Crystal record: YSi2NbO8 (I-4)

The starting structure is that of HfGeO4 (I4_1/a), with Hf replaced by equal parts of Y and Nb and Ge replaced by Si in one ordered arrangement.

Method
The geometry is from PBEsol (VASP, 520 eV cutoff) under symmetry constraints. Single-point runs followed with mBJ (VASP). Values from the machine-learned potential SevenNet-0+D3(BJ) follow a separate relaxation.

Computing times, on virtual CPUs of a shared server
Method | k-points | One run
PBEsol (VASP) | 6×6×6 | 3.2 min on 1 CPU
mBJ (VASP) | 6×6×6 | 13 min on 2 CPUs
SevenNet-0+D3(BJ) | n/a | under 1 s on 1 CPU
One run is the wall time to compute the 12-atom cell from scratch, at fixed geometry with those k-points, plus any analysis of its bands, orbitals and charges, which differs between methods.

Structure
The crystal is tetragonal, I-4 (No. 82), with a = 4.734 Å, c = 10.600 Å. Its sites are O 8g (0.235, 0.172, 0.3190), 8g (0.145, 0.256, 0.0844); Si 2a (0, 0, 0), 2d (1/2, 0, 1/4); Y 2b (0, 0, 1/2); Nb 2c (0, 1/2, 1/4). Y has 8 O at 2.23 to 2.36 Å; Nb has 8 O at 2.04 to 2.21 Å; Si has 4 O at 1.66 to 1.67 Å.

Stability
At 0 K, SevenNet-0+D3(BJ) finds no imaginary vibration in a supercell of 48 atoms.

Properties
Property | Method and value
Band gap (eV) | PBEsol gives 2.76, mBJ gives 3.49
Formation energy (eV/atom) | PBEsol gives −2.985, SevenNet-0+D3(BJ) gives −2.913
Volume per atom (Å³) | PBEsol gives 9.90, SevenNet-0+D3(BJ) gives 10.09
Bulk modulus (GPa) | SevenNet-0+D3(BJ) gives 186
Harmonic-mean hole mass (m_e) | PBEsol gives 1.50

In PBEsol the gap is nearly direct; the valence edge is mainly O p; the conduction edge is mainly Nb d.